Relaxed structures: VHfTaSe6

Biaxial strain was applied to VHfTaSe6 in the (0001) plane. Positive strain is tensile. The atoms and the rest of the lattice relaxed, so that the only stress is the imposed one.

VHfTaSe6 (P3m1), -1.5% biaxial strain in the (0001) plane, spin-polarized, relaxed in PBE+D3(BJ) (GPAW):
{"group": "P3m1", "cell": {"a": 3.464, "c": 18.117}, "sites": [["Hf", "1a", 0, 0, 0.9967], ["Se", "1b", "1/3", "2/3", 0.0909], ["Se", "1b", "1/3", "2/3", 0.4292], ["Se", "1b", "1/3", "2/3", 0.7488], ["Se", "1c", "2/3", "1/3", 0.2462], ["Se", "1c", "2/3", "1/3", 0.5822], ["Se", "1c", "2/3", "1/3", 0.9027], ["Ta", "1a", 0, 0, 0.3377], ["V", "1a", 0, 0, 0.6656]]}

VHfTaSe6 (P3m1), +1.5% biaxial strain in the (0001) plane, spin-polarized, relaxed in PBE+D3(BJ) (GPAW):
{"group": "P3m1", "cell": {"a": 3.569, "c": 17.797}, "sites": [["Hf", "1a", 0, 0, 0.9964], ["Se", "1b", "1/3", "2/3", 0.0895], ["Se", "1b", "1/3", "2/3", 0.429], ["Se", "1b", "1/3", "2/3", 0.7473], ["Se", "1c", "2/3", "1/3", 0.2476], ["Se", "1c", "2/3", "1/3", 0.5829], ["Se", "1c", "2/3", "1/3", 0.9035], ["Ta", "1a", 0, 0, 0.3384], ["V", "1a", 0, 0, 0.6653]]}

VHfTaSe6 (P3m1), +3% biaxial strain in the (0001) plane, spin-polarized, relaxed in PBE+D3(BJ) (GPAW):
{"group": "P3m1", "cell": {"a": 3.622, "c": 17.63}, "sites": [["Hf", "1a", 0, 0, 0.9962], ["Se", "1b", "1/3", "2/3", 0.0888], ["Se", "1b", "1/3", "2/3", 0.429], ["Se", "1b", "1/3", "2/3", 0.7465], ["Se", "1c", "2/3", "1/3", 0.2485], ["Se", "1c", "2/3", "1/3", 0.5833], ["Se", "1c", "2/3", "1/3", 0.9038], ["Ta", "1a", 0, 0, 0.3387], ["V", "1a", 0, 0, 0.6651]]}

VHfTaSe6 (P3m1), +3% biaxial strain in the (0001) plane, other dimensions held, spin-polarized, relaxed in PBE+D3(BJ) (GPAW):
{"group": "P3m1", "cell": {"a": 3.622, "c": 17.961}, "sites": [["Hf", "1a", 0, 0, 0.9962], ["Se", "1b", "1/3", "2/3", 0.0874], ["Se", "1b", "1/3", "2/3", 0.4276], ["Se", "1b", "1/3", "2/3", 0.7453], ["Se", "1c", "2/3", "1/3", 0.2499], ["Se", "1c", "2/3", "1/3", 0.5843], ["Se", "1c", "2/3", "1/3", 0.9054], ["Ta", "1a", 0, 0, 0.3388], ["V", "1a", 0, 0, 0.665]]}
